Crystal record: WNb5C6 (P-6m2)

This crystal was built from WMo5C6 (P-6m2; itself made from MoC by substitution) by replacing Mo by Nb.

How was it computed?
We optimised the atoms and lattice with plane-wave PBEsol in our DFT code, keeping the symmetry. For comparison we relaxed it with the hybrid HSE06 (our DFT code).

Computing times, on virtual CPUs of a shared AMD EPYC server
Method | k-points | One run
PBEsol (our DFT code) | 13×13×2 | 35 s on 1 CPU
r2SCAN (our DFT code) | 13×13×2 | 62 s on 1 CPU
OFR2 (VASP) | 13×13×2 | not given
HSE06 (our DFT code) | 12×12×2 | 87 s on 6 CPUs
One run is the wall time to compute the 12-atom cell from scratch, at fixed geometry with those k-points, plus any analysis of its bands, orbitals and charges, which differs between methods.

The formation energy's elemental references include diamond-cubic C. The resistivity is only the part that phonons cause in a perfect, ordered crystal, by the Boltzmann equation with harmonic phonons and no thermal expansion. In tests, half of 74 compounds measured 1.1 to 2 times r2SCAN's value, or 1.2 to 2.1 times PBEsol's, in part from their defects. A quarter measured more, carbides often several times as much, and a few about a third less than was computed. Spin-orbit coupling is left out, and can matter with W: in tests with Ta, W, Re, Ir and Pt, leaving it out put the resistivity 4 to 36% low. With a mean free path under about 3 nm a real metal's resistivity begins to saturate. That is left out, and may be why PBEsol puts titanium's and vanadium's about 25% high. The mean over directions is the inverse of the mean conductivity, and is near a polycrystal's value. HSE06 tends to make a metal's bands too wide and its moments too large, so a GGA is often nearer to measurement.

What does the calculation predict?
Property | PBEsol | HSE06
Formation energy (eV/atom) | −0.208 | −0.206
Volume per atom (Å³) | 11.14 | 11.18
Resistivity from phonons at 300 K (mean over directions), in μΩ cm | 58.9 | n/a
Bulk modulus (GPa) | 305 | n/a

It has no band gap in PBEsol, and the states at the Fermi level are mainly Nb d. It has none in HSE06 either. The machine-learned potential SevenNet-l3i5 disagrees on the formation energy, giving −0.080 eV/atom.

What is known of its stability?
At 0 K, PBEsol finds no imaginary vibration in a supercell of 600 atoms, though r2SCAN in our DFT code finds an imaginary vibration in a supercell of 600 atoms, which may only come from too few k-points.

Where are the atoms?
data_WNb5C6
_symmetry_space_group_name_H-M 'P-6m2'
_symmetry_Int_Tables_number 187
_cell_length_a 3.002
_cell_length_b 3.002
_cell_length_c 17.138
_cell_angle_alpha 90
_cell_angle_beta 90
_cell_angle_gamma 120
loop_
_atom_site_label
_atom_site_fract_x
_atom_site_fract_y
_atom_site_fract_z
C1 0 0 0.2486
C2 0 0 0.0787
C3 0 0 0.4164
Nb1 0.6667 0.3333 0.3329
Nb2 0.6667 0.3333 0.166
Nb3 0.6667 0.3333 0.5
W1 0.6667 0.3333 0